Relaxed structures: CuInO2

Hydrostatic pressure was applied to CuInO2. The atoms and the lattice relaxed at each pressure.

CuInO2 (R-3m), relaxed in PBEsol (VASP):
{"group": "R-3m", "cell": {"a": 3.31, "c": 17.307}, "sites": [["Cu", "3a", 0, 0, 0], ["In", "3b", 0, 0, 0.5], ["O", "6c", 0, 0, 0.1054]]}

CuInO2 (R-3m), at 3 GPa, relaxed in PBEsol (VASP):
{"group": "R-3m", "cell": {"a": 3.276, "c": 17.279}, "sites": [["Cu", "3a", 0, 0, 0], ["In", "3b", 0, 0, 0.5], ["O", "6c", 0, 0, 0.1051]]}

CuInO2 (R-3m), at 6 GPa, relaxed in PBEsol (VASP):
{"group": "R-3m", "cell": {"a": 3.244, "c": 17.258}, "sites": [["Cu", "3a", 0, 0, 0], ["In", "3b", 0, 0, 0.5], ["O", "6c", 0, 0, 0.1048]]}

CuInO2 (R-3m), at 9 GPa, relaxed in PBEsol (VASP):
{"group": "R-3m", "cell": {"a": 3.214, "c": 17.241}, "sites": [["Cu", "3a", 0, 0, 0], ["In", "3b", 0, 0, 0.5], ["O", "6c", 0, 0, 0.1044]]}
